Relaxed structures from a DFT study of interstitial Cu in Sc2O3 (Ia-3)

They can include metastable forms and reference structures, such as a clean host or a free molecule. Learned potentials proposed many of the starting structures, and made any amorphous part.

A periodic cell (CuO48Sc32, charge +1), relaxed in r2SCAN:
81
Lattice="0 0 -9.8336 0 9.8336 0 9.8336 0 0" pbc="T T T"
O 3.529 1.282 -8.911
O 6.296 3.599 -8.928
O 1.433 6.197 -8.908
O 8.448 8.543 -8.892
O 8.902 1.405 -8.553
O 5.883 6.31 -8.555
O 3.981 8.431 -8.555
O 0.95 3.518 -8.549
O 3.638 3.978 -8.452
O 1.318 8.912 -8.47
O 6.211 0.934 -8.449
O 8.557 5.872 -8.427
Sc 0.145 7.384 -7.751
Sc 4.899 2.436 -7.746
Sc 2.819 0.01 -7.386
Sc 7.735 0.079 -7.378
Sc 7.012 4.766 -7.399
Sc 2.122 4.892 -7.378
Cu 7.475 7.25 -7.285
Sc 0.026 2.451 -7.025
Sc 4.83 7.366 -7.03
O 1.294 0.92 -6.314
O 8.55 3.954 -6.32
O 3.633 5.836 -6.306
O 6.209 8.875 -6.319
O 3.979 1.386 -6.217
O 5.857 3.487 -6.213
O 0.962 6.307 -6.215
O 8.877 8.411 -6.215
O 1.398 3.621 -5.856
O 6.339 6.197 -5.886
O 3.509 8.539 -5.864
O 8.46 1.284 -5.849
Sc 4.913 0.001 -4.927
Sc 2.464 2.099 -4.921
Sc 7.388 2.795 -4.908
Sc 0.002 4.915 -4.932
Sc 4.927 4.902 -4.918
Sc 2.464 7.01 -4.906
Sc 0.015 9.823 -4.916
Sc 7.368 7.738 -4.788
O 6.313 1.281 -3.99
O 3.537 3.623 -3.995
O 8.446 6.201 -3.969
O 1.401 8.534 -3.983
O 0.938 1.382 -3.638
O 8.909 3.52 -3.635
O 3.997 6.299 -3.638
O 5.839 8.456 -3.614
O 3.631 0.933 -3.535
O 6.218 3.967 -3.534
O 1.297 5.84 -3.535
O 8.556 8.895 -3.502
Sc 4.918 2.452 -2.821
Sc 0.028 7.364 -2.811
Sc 2.113 0 -2.467
Sc 7.022 0.018 -2.454
Sc 2.82 4.905 -2.469
Sc 7.74 4.892 -2.468
Sc 0.012 2.455 -2.113
Sc 4.909 7.37 -2.114
O 8.55 0.94 -1.401
O 1.297 3.978 -1.397
O 6.213 5.849 -1.421
O 3.636 8.896 -1.402
O 5.856 1.387 -1.297
O 3.988 3.522 -1.301
O 8.918 6.29 -1.301
O 0.942 8.439 -1.296
O 3.532 6.202 -0.953
O 6.319 8.541 -0.952
O 1.399 1.288 -0.947
O 8.453 3.624 -0.935
Sc 7.39 7.018 -0.103
Sc 0.007 0.005 -0.017
Sc 7.381 2.097 -0.024
Sc 2.467 2.808 -0.014
Sc 0.02 4.904 -0.005
Sc 4.917 4.913 -0.02
Sc 2.479 7.73 -0.033
Sc 4.924 9.825 -0.008

A periodic cell (CuO48Sc32, charge +3, atomic moments summing to 1.8 μB), relaxed in r2SCAN:
81
Lattice="0 0 -9.8336 0 9.8336 0 9.8336 0 0" pbc="T T T"
O 3.531 1.289 -8.91
O 6.295 3.631 -8.939
O 1.423 6.194 -8.891
O 8.32 8.517 -8.764
O 8.896 1.401 -8.556
O 3.953 8.425 -8.566
O 0.954 3.515 -8.541
O 3.643 3.997 -8.466
O 6.003 6.435 -8.528
O 1.288 8.92 -8.471
O 6.199 0.966 -8.442
O 8.535 5.98 -8.314
Sc 4.891 2.458 -7.742
Sc 0.199 7.38 -7.712
Sc 2.806 0.023 -7.394
Sc 7.714 0.184 -7.367
Sc 7.053 4.717 -7.396
Sc 2.128 4.878 -7.37
Cu 7.385 7.367 -7.379
Sc 0.044 2.442 -7.023
Sc 4.736 7.352 -7.049
O 6.233 8.753 -6.448
O 1.29 0.902 -6.299
O 8.569 3.933 -6.322
O 3.647 5.812 -6.292
O 3.982 1.385 -6.223
O 5.874 3.496 -6.207
O 0.983 6.308 -6.197
O 8.766 8.3 -6.233
O 6.449 6.217 -5.997
O 1.404 3.611 -5.856
O 3.513 8.541 -5.873
O 8.474 1.268 -5.825
Sc 0.03 0.001 -4.878
Sc 4.886 0.012 -4.917
Sc 2.465 2.095 -4.922
Sc 7.396 2.79 -4.893
Sc 0.018 4.899 -4.916
Sc 4.917 4.867 -4.905
Sc 2.474 7.008 -4.886
Sc 7.369 7.696 -4.732
O 6.304 1.273 -4.013
O 3.552 3.62 -3.998
O 1.404 8.528 -3.978
O 8.443 6.18 -3.949
O 0.936 1.368 -3.635
O 8.912 3.513 -3.628
O 4.015 6.284 -3.642
O 5.829 8.458 -3.645
O 3.638 0.918 -3.548
O 6.222 3.963 -3.53
O 1.305 5.838 -3.529
O 8.559 8.875 -3.512
Sc 4.926 2.444 -2.82
Sc 0.041 7.354 -2.805
Sc 7.029 0.03 -2.473
Sc 2.819 4.906 -2.468
Sc 7.744 4.872 -2.458
Sc 2.115 9.826 -2.464
Sc 0.012 2.456 -2.112
Sc 4.896 7.378 -2.126
O 8.548 0.938 -1.4
O 1.298 3.982 -1.383
O 6.211 5.857 -1.418
O 3.631 8.894 -1.403
O 5.857 1.387 -1.302
O 4.001 3.533 -1.296
O 8.941 6.278 -1.284
O 0.921 8.448 -1.287
O 3.533 6.204 -0.953
O 6.327 8.554 -0.982
O 1.385 1.279 -0.935
O 8.465 3.626 -0.918
Sc 7.4 7.037 -0.197
Sc 0.019 0.033 -0.026
Sc 4.917 0 -0.016
Sc 7.374 2.109 -0.036
Sc 2.468 2.804 -0.011
Sc 0.049 4.889 -0.014
Sc 4.907 4.899 -0.049
Sc 2.463 7.725 -0.045

A periodic cell (CuO48Sc32, charge -1), relaxed in r2SCAN:
81
Lattice="0 0 -9.8336 0 9.8336 0 9.8336 0 0" pbc="T T T"
Sc 2.477 2.781 -9.832
Sc 4.927 4.908 -9.81
Sc 2.452 7.726 -9.808
Sc 0.006 9.812 -9.823
Sc 4.949 9.796 -9.797
O 8.419 8.535 -8.961
O 3.55 1.276 -8.89
O 6.306 3.631 -8.898
O 1.394 6.198 -8.896
O 8.532 5.659 -8.657
O 0.965 3.507 -8.564
O 8.917 1.417 -8.545
O 5.802 6.335 -8.549
O 3.965 8.439 -8.506
O 6.237 0.949 -8.439
O 3.631 3.971 -8.429
O 1.287 8.905 -8.444
Sc 4.94 2.46 -7.722
Sc 9.767 7.319 -7.679
Cu 7.276 7.458 -7.549
Sc 2.786 0.011 -7.366
Sc 2.089 4.913 -7.39
Sc 7.795 0.102 -7.339
Sc 7.061 4.984 -7.305
Sc 0.022 2.493 -7.023
Sc 4.812 7.354 -6.942
O 1.305 0.995 -6.299
O 8.55 3.992 -6.299
O 3.555 5.836 -6.293
O 6.202 8.979 -6.305
O 3.983 1.399 -6.198
O 5.851 3.52 -6.198
O 0.922 6.297 -6.197
O 9.134 8.664 -6.211
O 1.405 3.639 -5.854
O 8.459 1.36 -5.83
O 3.494 8.55 -5.828
O 6.09 6.208 -5.627
Sc 7.443 7.68 -5.022
Sc 0.011 0.065 -4.863
Sc 2.475 2.113 -4.907
Sc 7.356 2.822 -4.911
Sc 4.85 4.87 -4.903
Sc 9.827 4.922 -4.925
Sc 2.419 7.024 -4.893
Sc 4.932 9.826 -4.898
O 6.318 1.287 -3.965
O 8.454 6.195 -4.005
O 3.487 3.602 -3.913
O 1.413 8.566 -3.945
O 0.996 1.429 -3.594
O 8.897 3.507 -3.641
O 3.918 6.302 -3.61
O 5.838 8.447 -3.629
O 3.645 0.93 -3.505
O 6.185 3.946 -3.51
O 1.277 5.851 -3.514
O 8.548 8.895 -3.527
Sc 4.916 2.438 -2.777
Sc 0.005 7.391 -2.838
Sc 7.729 4.887 -2.51
Sc 7.023 9.806 -2.47
Sc 2.131 0.004 -2.433
Sc 2.802 4.911 -2.436
Sc 0.003 2.44 -2.105
Sc 4.902 7.372 -2.135
O 8.546 0.927 -1.394
O 1.314 3.922 -1.42
O 6.199 5.826 -1.433
O 8.922 6.282 -1.374
O 3.637 8.892 -1.364
O 5.857 1.365 -1.272
O 3.992 3.518 -1.263
O 0.941 8.428 -1.285
O 8.443 3.61 -0.99
O 6.31 8.508 -0.958
O 1.398 1.267 -0.917
O 3.521 6.202 -0.925
Sc 7.408 6.946 -0.158
Sc 0.038 4.9 -0.053
Sc 7.378 2.125 -0.006

A periodic cell (CuO48Sc32, atomic moments summing to 0.7 μB), relaxed in r2SCAN:
81
Lattice="0 0 -9.8336 0 9.8336 0 9.8336 0 0" pbc="T T T"
Sc 2.478 2.79 -9.831
Sc 4.926 4.915 -9.822
Sc 2.446 7.721 -9.823
Sc 0 9.823 -9.824
Sc 4.944 9.803 -9.804
O 3.547 1.279 -8.891
O 6.314 3.643 -8.894
O 1.399 6.197 -8.887
O 8.395 8.536 -8.891
O 0.962 3.511 -8.555
O 8.55 5.748 -8.597
O 8.916 1.428 -8.545
O 5.856 6.351 -8.534
O 3.951 8.432 -8.521
O 6.226 0.964 -8.434
O 3.635 3.984 -8.435
O 1.272 8.893 -8.437
Sc 4.927 2.469 -7.72
Sc 9.804 7.331 -7.692
Cu 7.194 7.55 -7.566
Sc 2.786 0.014 -7.374
Sc 2.091 4.902 -7.382
Sc 7.782 0.157 -7.338
Sc 7.056 4.943 -7.328
Sc 0.034 2.492 -7.014
Sc 4.757 7.336 -6.965
O 6.215 8.889 -6.354
O 1.3 0.969 -6.3
O 8.555 3.988 -6.302
O 3.56 5.821 -6.279
O 3.988 1.388 -6.204
O 5.861 3.517 -6.196
O 0.926 6.303 -6.195
O 9.006 8.599 -6.2
O 8.471 1.354 -5.822
O 1.405 3.632 -5.847
O 3.488 8.546 -5.835
O 6.151 6.199 -5.742
Sc 0.018 0.035 -4.88
Sc 2.474 2.104 -4.907
Sc 7.367 2.822 -4.903
Sc 4.88 4.881 -4.898
Sc 9.83 4.92 -4.92
Sc 2.423 7.014 -4.882
Sc 7.42 7.691 -4.949
Sc 4.927 9.824 -4.915
O 6.316 1.279 -3.984
O 8.447 6.194 -3.989
O 1.406 8.555 -3.951
O 3.505 3.6 -3.93
O 0.983 1.411 -3.599
O 8.902 3.51 -3.632
O 3.946 6.3 -3.615
O 5.854 8.437 -3.645
O 3.646 0.914 -3.52
O 6.194 3.951 -3.511
O 1.284 5.848 -3.512
O 8.552 8.888 -3.519
Sc 4.919 2.435 -2.79
Sc 0.013 7.382 -2.825
Sc 7.736 4.881 -2.494
Sc 7.028 9.822 -2.471
Sc 2.124 -0.001 -2.436
Sc 2.81 4.907 -2.441
Sc 0.007 2.442 -2.103
Sc 4.902 7.375 -2.13
O 8.545 0.927 -1.389
O 1.315 3.933 -1.409
O 6.203 5.833 -1.429
O 8.928 6.278 -1.356
O 3.636 8.892 -1.37
O 5.857 1.369 -1.278
O 4.002 3.521 -1.269
O 0.931 8.434 -1.28
O 8.448 3.615 -0.968
O 6.317 8.521 -0.966
O 1.394 1.269 -0.913
O 3.528 6.204 -0.928
Sc 7.413 6.965 -0.163
Sc 7.375 2.127 -0.013
Sc 0.033 4.897 -0.035

A periodic cell (CuO48Sc32, charge +2, atomic moments summing to 0.9 μB), relaxed in r2SCAN:
81
Lattice="0 0 -9.8336 0 9.8336 0 9.8336 0 0" pbc="T T T"
O 3.531 1.28 -8.912
O 6.289 3.595 -8.94
O 1.41 6.201 -8.888
O 8.329 8.499 -8.757
O 8.909 1.398 -8.551
O 5.846 6.296 -8.603
O 3.957 8.429 -8.567
O 0.939 3.528 -8.543
O 3.628 3.977 -8.459
O 1.289 8.917 -8.464
O 6.212 0.944 -8.436
O 8.508 5.959 -8.35
Sc 4.894 2.441 -7.748
Sc 0.16 7.4 -7.691
Sc 2.815 0.013 -7.389
Sc 7.023 4.747 -7.418
Sc 2.121 4.887 -7.374
Cu 7.382 7.364 -7.384
Sc 7.747 0.152 -7.346
Sc 4.774 7.334 -7.073
Sc 0.042 2.457 -7.016
O 6.262 8.772 -6.416
O 1.308 0.923 -6.305
O 8.558 3.956 -6.328
O 3.645 5.818 -6.299
O 3.996 1.371 -6.222
O 5.86 3.502 -6.214
O 0.978 6.303 -6.197
O 8.925 8.437 -6.16
O 6.44 6.233 -6.006
O 1.404 3.619 -5.851
O 3.525 8.531 -5.875
O 8.48 1.306 -5.824
Sc 0.034 0 -4.895
Sc 2.472 2.095 -4.925
Sc 7.394 2.806 -4.905
Sc 0.012 4.907 -4.921
Sc 4.918 4.878 -4.909
Sc 2.471 7.012 -4.892
Sc 4.906 9.829 -4.923
Sc 7.424 7.734 -4.778
O 6.317 1.273 -4.011
O 3.556 3.62 -4.01
O 8.449 6.195 -3.961
O 1.419 8.535 -3.962
O 0.967 1.396 -3.616
O 8.912 3.517 -3.629
O 4.007 6.289 -3.648
O 5.858 8.444 -3.647
O 3.65 0.913 -3.55
O 6.221 3.966 -3.537
O 1.301 5.839 -3.527
O 8.572 8.891 -3.481
Sc 4.927 2.444 -2.823
Sc 0.038 7.36 -2.797
Sc 2.12 0 -2.459
Sc 7.026 0.018 -2.465
Sc 2.818 4.899 -2.47
Sc 7.743 4.881 -2.467
Sc 0.008 2.456 -2.106
Sc 4.898 7.373 -2.133
O 8.547 0.933 -1.393
O 1.287 3.986 -1.38
O 6.198 5.842 -1.449
O 3.635 8.894 -1.401
O 5.857 1.382 -1.302
O 3.97 3.504 -1.313
O 8.911 6.288 -1.284
O 0.928 8.445 -1.283
O 3.516 6.199 -0.967
O 6.321 8.538 -0.97
O 1.379 1.28 -0.92
O 8.452 3.628 -0.92
Sc 7.345 6.999 -0.154
Sc 0.018 0.023 -0.021
Sc 7.375 2.094 -0.026
Sc 2.465 2.806 -0.005
Sc 0.029 4.904 -0.007
Sc 4.901 4.901 -0.036
Sc 2.464 7.721 -0.037
Sc 4.923 9.826 -0.009

A periodic cell (CuO48Sc32, charge +1), relaxed in r2SCAN:
81
Lattice="0 0 -9.8336 0 9.8336 0 9.8336 0 0" pbc="T T T"
Sc 4.901 0.019 -9.828
O 1.328 6.246 -8.995
O 3.504 1.308 -8.895
O 6.281 3.631 -8.892
O 8.413 8.554 -8.914
O 8.873 1.395 -8.559
O 0.887 3.533 -8.59
O 5.841 6.319 -8.564
O 3.968 8.451 -8.556
O 3.582 4.001 -8.464
O 8.526 5.861 -8.468
O 1.272 8.905 -8.463
O 6.177 0.96 -8.434
Sc 9.796 7.402 -7.759
Sc 4.878 2.487 -7.711
Sc 2.002 4.978 -7.585
Sc 7.701 0.01 -7.4
Sc 7.021 4.918 -7.413
Sc 2.798 9.832 -7.398
Sc 4.919 7.402 -7.059
Sc 9.805 2.44 -7.05
O 3.629 5.885 -6.367
O 1.265 0.9 -6.316
O 8.534 3.969 -6.338
O 0.926 6.312 -6.259
O 6.196 8.908 -6.326
O 3.963 1.384 -6.205
O 5.85 3.576 -6.169
O 8.884 8.45 -6.227
O 8.422 1.285 -5.872
O 1.339 3.57 -5.871
O 6.372 6.257 -5.901
O 3.518 8.552 -5.872
Cu 2.955 4.444 -5.4
Sc 2.42 1.947 -4.893
Sc 7.381 2.786 -4.927
Sc 9.777 4.94 -4.948
Sc 2.437 7.074 -4.935
Sc 7.388 7.771 -4.928
Sc 4.92 9.822 -4.928
Sc 9.802 9.822 -4.93
Sc 5.197 5.058 -4.806
O 6.3 1.283 -3.981
O 8.413 6.208 -4
O 1.374 8.545 -3.993
O 3.474 3.531 -3.88
O 0.898 1.354 -3.622
O 8.896 3.528 -3.65
O 1.278 5.852 -3.558
O 3.984 6.312 -3.638
O 5.85 8.431 -3.637
O 3.614 0.884 -3.523
O 6.228 3.946 -3.479
O 8.534 8.897 -3.526
Sc 4.905 2.422 -2.797
Sc 9.822 7.375 -2.826
Sc 7.732 4.917 -2.451
Sc 7.01 9.83 -2.456
Sc 2.786 4.935 -2.424
Sc 2.079 9.817 -2.447
Sc 9.811 2.452 -2.121
Sc 4.902 7.397 -2.102
O 8.521 0.945 -1.401
O 1.262 3.981 -1.417
O 6.189 5.86 -1.417
O 3.609 8.909 -1.39
O 5.837 1.391 -1.288
O 3.969 3.524 -1.285
O 8.87 6.317 -1.315
O 0.912 8.445 -1.309
O 8.409 3.625 -0.955
O 1.372 1.29 -0.948
O 3.507 6.218 -0.939
O 6.287 8.554 -0.942
Sc 9.777 4.919 -0.053
Sc 9.808 0.008 -0.018
Sc 7.345 2.108 -0.001
Sc 2.442 2.804 -0.029
Sc 4.905 4.922 -0.016
Sc 7.347 7.034 -0.019
Sc 2.445 7.76 -0.026

A periodic cell (CuO48Sc32, charge +1), relaxed in r2SCAN:
81
Lattice="0 0 -9.8336 0 9.8336 0 9.8336 0 0" pbc="T T T"
Sc 7.409 7.027 -9.831
Sc 2.493 7.721 -9.822
O 3.55 1.325 -8.88
O 6.33 3.653 -8.91
O 1.424 6.208 -8.893
O 8.503 8.527 -8.903
O 6.304 0.947 -8.499
O 8.964 1.383 -8.544
O 0.962 3.531 -8.539
O 3.63 4.054 -8.477
O 5.886 6.318 -8.543
O 4.02 8.474 -8.522
O 8.576 5.851 -8.437
O 1.313 8.886 -8.441
Sc 4.898 2.644 -7.784
Sc 0.042 7.345 -7.727
Sc 2.759 0.001 -7.372
Sc 2.11 4.922 -7.367
Sc 7.07 4.928 -7.365
Sc 7.901 9.803 -7.386
Cu 5.342 0.38 -6.986
Sc 0.033 2.47 -7.014
Sc 4.926 7.314 -7.014
O 1.305 0.943 -6.284
O 8.561 3.963 -6.3
O 3.647 5.835 -6.298
O 6.315 8.79 -6.295
O 3.988 1.414 -6.179
O 5.871 3.534 -6.216
O 0.96 6.291 -6.199
O 8.975 8.429 -6.194
O 8.48 1.273 -5.85
O 1.419 3.623 -5.845
O 6.34 6.184 -5.84
O 3.544 8.537 -5.831
Sc 2.469 2.123 -4.89
Sc 7.385 2.776 -4.921
Sc 0.021 4.895 -4.905
Sc 4.946 4.914 -4.899
Sc 2.471 7.008 -4.905
Sc 7.44 7.694 -4.894
Sc 0.037 9.828 -4.883
Sc 4.85 9.737 -4.669
O 6.305 1.249 -3.964
O 3.552 3.629 -3.966
O 8.48 6.187 -3.968
O 1.432 8.539 -3.958
O 0.966 1.392 -3.614
O 8.908 3.501 -3.63
O 4.005 6.312 -3.619
O 5.914 8.391 -3.584
O 3.626 0.959 -3.453
O 6.236 3.964 -3.525
O 1.313 5.841 -3.521
O 8.584 8.877 -3.508
Sc 4.955 2.481 -2.789
Sc 0.038 7.356 -2.794
Sc 2.83 4.916 -2.457
Sc 7.759 4.906 -2.459
Sc 2.103 9.829 -2.429
Sc 7.081 9.827 -2.436
Sc 0.029 2.467 -2.109
Sc 4.948 7.355 -2.083
O 8.581 0.943 -1.389
O 1.312 3.98 -1.395
O 6.24 5.857 -1.399
O 3.654 8.896 -1.396
O 5.901 1.407 -1.288
O 4.008 3.534 -1.282
O 8.922 6.303 -1.285
O 0.976 8.426 -1.275
O 1.418 1.29 -0.928
O 8.473 3.631 -0.937
O 3.548 6.213 -0.938
O 6.332 8.554 -0.919
Sc 4.921 0.024 -0.052
Sc 7.428 2.122 -0.01
Sc 2.466 2.822 -0.01
Sc 0.028 4.92 -0.002
Sc 4.95 4.952 -0.032
Sc 0.038 9.827 -0.015

A periodic cell (CuO48Sc32, charge -1), relaxed in r2SCAN:
81
Lattice="0 0 -9.8336 0 9.8336 0 9.8336 0 0" pbc="T T T"
Sc 2.503 2.789 -9.83
Sc 4.918 9.761 -9.82
Cu 9.243 2.957 -9.458
O 3.534 1.259 -8.878
O 8.462 8.555 -8.898
O 6.339 3.587 -8.77
O 1.514 6.231 -8.817
O 5.926 6.264 -8.605
O 6.23 0.924 -8.492
O 1.046 3.516 -8.468
O 3.692 3.958 -8.481
O 3.992 8.395 -8.54
O 1.325 8.892 -8.454
O 9.097 1.3 -8.43
O 8.641 5.914 -8.447
Sc 4.935 2.457 -7.717
Sc 0.048 7.399 -7.691
Sc 7.769 0.025 -7.397
Sc 2.187 4.895 -7.366
Sc 7.11 4.904 -7.42
Sc 2.834 9.816 -7.367
Sc 4.982 7.36 -7.069
Sc 0.101 2.435 -6.887
O 3.658 5.896 -6.364
O 8.612 3.979 -6.277
O 6.245 8.909 -6.34
O 1.36 0.906 -6.245
O 4.017 1.385 -6.199
O 5.887 3.512 -6.24
O 0.968 6.298 -6.185
O 8.933 8.458 -6.208
O 6.357 6.217 -5.926
O 3.576 8.544 -5.862
O 8.496 1.291 -5.824
O 1.463 3.629 -5.78
Sc 7.395 2.834 -4.951
Sc 4.929 4.927 -5.015
Sc 4.958 0.021 -4.911
Sc 2.554 2.088 -4.862
Sc 0.03 4.928 -4.875
Sc 2.493 7.041 -4.934
Sc 7.4 7.717 -4.947
Sc 0.026 9.821 -4.891
O 6.362 1.331 -3.981
O 3.615 3.629 -3.984
O 8.47 6.217 -4.022
O 1.419 8.534 -3.973
O 6.276 4.137 -3.791
O 3.99 6.317 -3.674
O 5.884 8.435 -3.659
O 0.978 1.379 -3.618
O 3.657 0.897 -3.535
O 8.895 3.527 -3.536
O 1.318 5.867 -3.516
O 8.569 8.879 -3.53
Sc 5.108 2.593 -2.753
Sc 0.006 7.359 -2.836
Sc 2.84 4.908 -2.483
Sc 7.618 4.876 -2.459
Sc 2.159 9.823 -2.461
Sc 7.017 9.798 -2.472
Sc 0.054 2.424 -2.122
Sc 4.91 7.386 -2.144
O 6.231 6.032 -1.472
O 8.508 0.951 -1.416
O 5.664 1.147 -1.392
O 6.473 3.533 -1.449
O 1.291 4 -1.423
O 3.622 8.851 -1.383
O 3.88 3.474 -1.322
O 8.885 6.251 -1.33
O 0.947 8.379 -1.284
O 3.563 6.163 -0.977
O 1.422 1.253 -0.943
O 6.339 8.544 -0.925
Sc 7.1 2.138 -0.205
Sc 5.126 4.757 -0.189
Sc 0.18 5.148 -0.079
Sc 7.395 7.042 -0.011
Sc 2.52 7.697 -0.006
Sc 0.009 9.798 -0.019

A periodic cell (CuO96Sc64, charge +1), relaxed in r2SCAN:
161
Lattice="-9.8336 -9.8336 0 -9.8336 0 -9.8336 0 -9.8336 -9.8336" pbc="T T T"
O -11.228 -11.122 -18.714
O -13.795 -13.355 -18.379
O -16.037 -15.685 -18.273
Sc -12.664 -14.895 -17.224
Sc -11.938 -9.745 -17.204
Cu -12.191 -12.409 -17.105
Sc -14.844 -12.296 -16.853
Sc -9.819 -7.367 -16.85
O -16.047 -13.824 -16.132
O -13.463 -10.788 -16.145
O -8.546 -8.909 -16.141
O -15.691 -18.278 -16.036
O -13.819 -16.174 -16.035
O -10.793 -11.246 -16.038
O -18.27 -16.046 -15.683
O -13.339 -13.464 -15.708
O -11.216 -8.539 -15.677
Sc -9.84 -14.745 -14.756
Sc -12.283 -16.875 -14.733
Sc -14.748 -14.76 -14.74
Sc -17.219 -12.652 -14.735
Sc -9.824 -9.837 -14.742
Sc -7.375 -7.734 -14.746
Sc -9.833 -4.918 -14.75
Sc -12.308 -11.921 -14.612
O -13.357 -18.383 -13.809
O -16.138 -16.043 -13.815
O -11.233 -13.457 -13.792
O -8.441 -11.128 -13.81
O -13.356 -8.548 -13.816
O -10.766 -16.138 -13.466
O -15.676 -13.361 -13.462
O -8.9 -8.448 -13.46
O -10.766 -6.315 -13.456
O -13.457 -15.693 -13.357
O -18.373 -13.819 -13.353
O -8.55 -13.819 -13.362
O -13.833 -11.209 -13.435
O -6.206 -8.896 -13.354
O -11.118 -10.766 -13.328
Sc -14.749 -17.213 -12.641
Sc -9.818 -12.301 -12.627
Sc -16.85 -14.755 -12.292
Sc -11.938 -14.758 -12.278
Sc -12.651 -9.814 -12.268
Sc -7.724 -9.836 -12.289
Sc -2.808 -9.832 -12.299
Sc -11.933 -4.933 -12.302
Sc -9.831 -17.207 -11.944
Sc -14.755 -12.297 -11.925
Sc -4.927 -12.288 -11.949
Sc -9.83 -7.376 -11.934
O -11.123 -18.727 -11.228
O -8.543 -15.691 -11.226
O -13.458 -13.813 -11.227
O -16.038 -10.768 -11.228
O -6.202 -10.77 -11.222
O -11.119 -8.893 -11.222
O -8.542 -5.853 -11.22
O -10.767 -13.36 -11.115
O -18.732 -11.229 -11.12
O -8.892 -11.228 -11.118
O -13.816 -8.44 -11.122
O -3.98 -8.446 -11.119
O -5.854 -6.314 -11.122
O -10.759 -3.535 -11.129
O -11.224 -16.04 -10.771
O -16.139 -13.465 -10.774
O -6.311 -13.461 -10.772
O -13.355 -11.123 -10.766
O -3.519 -11.124 -10.781
O -8.437 -8.547 -10.772
O -11.224 -6.206 -10.759
Sc -17.186 -11.934 -9.854
Sc -12.287 -2.814 -9.926
Sc -7.376 -16.855 -9.836
Sc -9.832 -14.75 -9.829
Sc -4.929 -14.749 -9.842
Sc -12.288 -12.644 -9.825
Sc -7.383 -11.943 -9.835
Sc -14.746 -9.839 -9.829
Sc -9.832 -9.836 -9.827
Sc -4.915 -9.836 -9.832
Sc -12.287 -7.743 -9.839
Sc -2.462 -7.718 -9.844
Sc -7.372 -7.028 -9.833
Sc -9.825 -4.928 -9.831
Sc -4.911 -4.919 -9.832
O -8.437 -13.464 -8.89
O -11.225 -11.123 -8.893
O -16.146 -8.546 -8.899
O -6.307 -8.55 -8.897
O -13.377 -6.234 -8.916
O -3.523 -6.206 -8.896
O -8.412 -3.634 -8.902
O -8.892 -16.147 -8.543
O -13.812 -13.36 -8.544
O -15.684 -11.229 -8.544
O -5.865 -11.232 -8.544
O -10.773 -8.441 -8.541
O -0.936 -8.425 -8.546
O -8.893 -6.312 -8.541
O -8.518 -0.919 -8.459
O -11.119 -13.815 -8.437
O -8.546 -10.773 -8.439
O -13.463 -8.903 -8.438
O -3.628 -8.888 -8.436
O -6.202 -5.858 -8.44
O -11.121 -3.959 -8.422
Sc -9.835 -12.294 -7.722
Sc -14.772 -7.4 -7.734
Sc -4.919 -7.369 -7.725
Sc -9.695 -2.443 -7.746
Sc -7.733 -14.759 -7.374
Sc -16.842 -9.829 -7.37
Sc -11.941 -9.841 -7.371
Sc -7.034 -9.824 -7.379
Sc -7.711 -4.934 -7.367
Sc -2.806 -4.917 -7.374
Sc -9.826 -7.389 -7.022
Sc -4.91 -2.463 -7.023
O -13.462 -10.774 -6.307
O -8.544 -8.897 -6.308
O -11.127 -5.875 -6.316
O -1.285 -5.857 -6.308
O -6.2 -3.983 -6.307
O -8.894 -13.361 -6.201
O -10.77 -11.231 -6.201
O -5.856 -8.44 -6.205
O -3.974 -6.315 -6.204
O -8.877 -3.518 -6.21
O -6.327 -11.121 -5.851
O -11.224 -8.552 -5.851
O -3.52 -3.633 -5.853
O -6.311 -1.293 -5.855
O -8.447 -6.202 -5.849
Sc -12.291 -11.946 -4.917
Sc -9.835 -9.839 -4.915
Sc -4.926 -9.822 -4.917
Sc -7.378 -7.724 -4.914
Sc -2.457 -7.019 -4.91
Sc -4.913 -4.92 -4.918
Sc -7.363 -2.813 -4.909
Sc -4.915 -0.007 -4.915
O -8.44 -11.126 -3.974
O -6.31 -6.207 -3.977
O -1.391 -3.633 -3.976
O -8.895 -8.442 -3.628
O -5.855 -3.527 -3.626
O -3.98 -1.395 -3.629
O -11.121 -10.777 -3.518
O -6.208 -8.896 -3.526
O -3.626 -5.861 -3.522
Sc -9.826 -12.294 -2.816
Sc -4.918 -7.376 -2.812
Sc -7.729 -9.833 -2.459
Sc -7.026 -4.92 -2.46
O -3.63 -3.983 -1.41
O -5.853 -6.308 -1.29
O -8.441 -8.543 -0.939
Sc -9.834 -9.825 -0.012
